Relaxed structures: In4Al2As5Sb

Biaxial strain was applied to In4Al2As5Sb in the (100) plane. Positive strain is tensile. Indices refer to the conventional cell of the ordered crystal (Cm). The atoms and the rest of the lattice relaxed, so that the only stress is the imposed one.

In4Al2As5Sb (Cm), -2% biaxial strain in the (100) plane, relaxed in r2SCAN (VASP):
{"group": "Cm", "cell": {"a": 14.238, "b": 4.191, "c": 11.852, "beta": 114.58}, "sites": [["Al", "2a", 0.3326, 0.5, 0.2908], ["Al", "2a", 0.3341, 0.5, 0.8069], ["As", "2a", 0.1734, 0.5, 0.3233], ["As", "2a", 0.1736, 0.5, 0.8349], ["As", "2a", 0.3324, 0, 0.1788], ["As", "2a", 0.493, 0.5, 0.4829], ["As", "2a", 0.4933, 0.5, 0.9952], ["In", "2a", 0.0071, 0.5, 0.622], ["In", "2a", 0.1635, 0, 0.4484], ["In", "2a", 0.1665, 0, 0.9636], ["In", "2a", 0.4963, 0, 0.127], ["Sb", "2a", 0.3342, 0, 0.6762]]}

In4Al2As5Sb (Cm), -2% biaxial strain in the (100) plane, relaxed in PBEsol (GPAW):
{"group": "Cm", "cell": {"a": 14.195, "b": 4.178, "c": 11.788, "beta": 114.52}, "sites": [["Al", "2a", 0.3326, 0.5, 0.291], ["Al", "2a", 0.3341, 0.5, 0.8063], ["As", "2a", 0.1727, 0.5, 0.3234], ["As", "2a", 0.173, 0.5, 0.8348], ["As", "2a", 0.3324, 0, 0.1779], ["As", "2a", 0.4935, 0.5, 0.484], ["As", "2a", 0.4941, 0.5, 0.9956], ["In", "2a", 0.0071, 0.5, 0.6224], ["In", "2a", 0.1635, 0, 0.4487], ["In", "2a", 0.1665, 0, 0.9636], ["In", "2a", 0.4963, 0, 0.1269], ["Sb", "2a", 0.3342, 0, 0.6754]]}

In4Al2As5Sb (Cm), -1% biaxial strain in the (100) plane, relaxed in r2SCAN (VASP):
{"group": "Cm", "cell": {"a": 14.178, "b": 4.234, "c": 11.973, "beta": 114.96}, "sites": [["Al", "2a", 0.3325, 0.5, 0.2903], ["Al", "2a", 0.3342, 0.5, 0.8063], ["As", "2a", 0.1734, 0.5, 0.3243], ["As", "2a", 0.1735, 0.5, 0.8353], ["As", "2a", 0.3324, 0, 0.1793], ["As", "2a", 0.4929, 0.5, 0.4837], ["As", "2a", 0.4935, 0.5, 0.996], ["In", "2a", 0.0068, 0.5, 0.621], ["In", "2a", 0.1637, 0, 0.4478], ["In", "2a", 0.1667, 0, 0.9627], ["In", "2a", 0.4962, 0, 0.126], ["Sb", "2a", 0.3342, 0, 0.6772]]}

In4Al2As5Sb (Cm), -1% biaxial strain in the (100) plane, relaxed in PBEsol (GPAW):
{"group": "Cm", "cell": {"a": 14.129, "b": 4.22, "c": 11.909, "beta": 114.91}, "sites": [["Al", "2a", 0.3325, 0.5, 0.2902], ["Al", "2a", 0.3342, 0.5, 0.8057], ["As", "2a", 0.1728, 0.5, 0.3246], ["As", "2a", 0.1729, 0.5, 0.8353], ["As", "2a", 0.3324, 0, 0.1784], ["As", "2a", 0.4935, 0.5, 0.4847], ["As", "2a", 0.4942, 0.5, 0.9966], ["In", "2a", 0.0068, 0.5, 0.6213], ["In", "2a", 0.1637, 0, 0.4482], ["In", "2a", 0.1666, 0, 0.9625], ["In", "2a", 0.4963, 0, 0.126], ["Sb", "2a", 0.3342, 0, 0.6765]]}

In4Al2As5Sb (Cm), +1% biaxial strain in the (100) plane, relaxed in r2SCAN (VASP):
{"group": "Cm", "cell": {"a": 14.081, "b": 4.32, "c": 12.215, "beta": 115.68}, "sites": [["Al", "2a", 0.3324, 0.5, 0.2894], ["Al", "2a", 0.3344, 0.5, 0.8053], ["As", "2a", 0.1733, 0.5, 0.8361], ["As", "2a", 0.1734, 0.5, 0.3261], ["As", "2a", 0.3324, 0, 0.18], ["As", "2a", 0.4929, 0.5, 0.485], ["As", "2a", 0.4937, 0.5, 0.9974], ["In", "2a", 0.0063, 0.5, 0.6194], ["In", "2a", 0.1641, 0, 0.4469], ["In", "2a", 0.167, 0, 0.9611], ["In", "2a", 0.4961, 0, 0.1245], ["Sb", "2a", 0.3341, 0, 0.6788]]}

In4Al2As5Sb (Cm), +1% biaxial strain in the (100) plane, relaxed in PBEsol (GPAW):
{"group": "Cm", "cell": {"a": 14.019, "b": 4.305, "c": 12.149, "beta": 115.65}, "sites": [["Al", "2a", 0.3324, 0.5, 0.2891], ["Al", "2a", 0.3344, 0.5, 0.8046], ["As", "2a", 0.1727, 0.5, 0.8362], ["As", "2a", 0.1729, 0.5, 0.3266], ["As", "2a", 0.3324, 0, 0.1792], ["As", "2a", 0.4934, 0.5, 0.4861], ["As", "2a", 0.4944, 0.5, 0.9981], ["In", "2a", 0.0063, 0.5, 0.6196], ["In", "2a", 0.164, 0, 0.4471], ["In", "2a", 0.1669, 0, 0.9608], ["In", "2a", 0.4962, 0, 0.1244], ["Sb", "2a", 0.3341, 0, 0.6781]]}

In4Al2As5Sb (Cm), +2% biaxial strain in the (100) plane, relaxed in r2SCAN (VASP):
{"group": "Cm", "cell": {"a": 14.042, "b": 4.362, "c": 12.335, "beta": 116.03}, "sites": [["Al", "2a", 0.3323, 0.5, 0.2892], ["Al", "2a", 0.3344, 0.5, 0.805], ["As", "2a", 0.1732, 0.5, 0.8364], ["As", "2a", 0.1734, 0.5, 0.3268], ["As", "2a", 0.3325, 0, 0.1803], ["As", "2a", 0.4929, 0.5, 0.4855], ["As", "2a", 0.4938, 0.5, 0.998], ["In", "2a", 0.006, 0.5, 0.6187], ["In", "2a", 0.1643, 0, 0.4465], ["In", "2a", 0.1671, 0, 0.9605], ["In", "2a", 0.496, 0, 0.1238], ["Sb", "2a", 0.3341, 0, 0.6795]]}

In4Al2As5Sb (Cm), +2% biaxial strain in the (100) plane, relaxed in PBEsol (GPAW):
{"group": "Cm", "cell": {"a": 13.972, "b": 4.348, "c": 12.269, "beta": 116.01}, "sites": [["Al", "2a", 0.3325, 0.5, 0.2887], ["Al", "2a", 0.3344, 0.5, 0.8041], ["As", "2a", 0.1725, 0.5, 0.8366], ["As", "2a", 0.1729, 0.5, 0.3274], ["As", "2a", 0.3324, 0, 0.1797], ["As", "2a", 0.4934, 0.5, 0.4868], ["As", "2a", 0.4945, 0.5, 0.9988], ["In", "2a", 0.0061, 0.5, 0.6188], ["In", "2a", 0.1642, 0, 0.4466], ["In", "2a", 0.1671, 0, 0.9601], ["In", "2a", 0.4961, 0, 0.1236], ["Sb", "2a", 0.3341, 0, 0.6789]]}

In4Al2As5Sb (Cm), +2% biaxial strain in the (100) plane, other dimensions held, relaxed in r2SCAN (VASP):
{"group": "Cm", "cell": {"a": 14.175, "b": 4.362, "c": 12.335, "beta": 115.77}, "sites": [["Al", "2a", 0.3324, 0.5, 0.2897], ["Al", "2a", 0.3344, 0.5, 0.8053], ["As", "2a", 0.1733, 0.5, 0.3263], ["As", "2a", 0.1734, 0.5, 0.8361], ["As", "2a", 0.3325, 0, 0.18], ["As", "2a", 0.493, 0.5, 0.4852], ["As", "2a", 0.4937, 0.5, 0.9974], ["In", "2a", 0.006, 0.5, 0.6193], ["In", "2a", 0.1641, 0, 0.4468], ["In", "2a", 0.1671, 0, 0.9609], ["In", "2a", 0.4962, 0, 0.1242], ["Sb", "2a", 0.334, 0, 0.679]]}

In4Al2As5Sb (Cm), +2% biaxial strain in the (100) plane, other dimensions held, relaxed in PBEsol (GPAW):
{"group": "Cm", "cell": {"a": 14.122, "b": 4.348, "c": 12.269, "beta": 115.72}, "sites": [["Al", "2a", 0.3325, 0.5, 0.2893], ["Al", "2a", 0.3343, 0.5, 0.8045], ["As", "2a", 0.1726, 0.5, 0.8362], ["As", "2a", 0.1728, 0.5, 0.3267], ["As", "2a", 0.3325, 0, 0.1792], ["As", "2a", 0.4935, 0.5, 0.4864], ["As", "2a", 0.4944, 0.5, 0.9981], ["In", "2a", 0.0061, 0.5, 0.6195], ["In", "2a", 0.164, 0, 0.447], ["In", "2a", 0.1671, 0, 0.9607], ["In", "2a", 0.4962, 0, 0.1241], ["Sb", "2a", 0.334, 0, 0.6783]]}
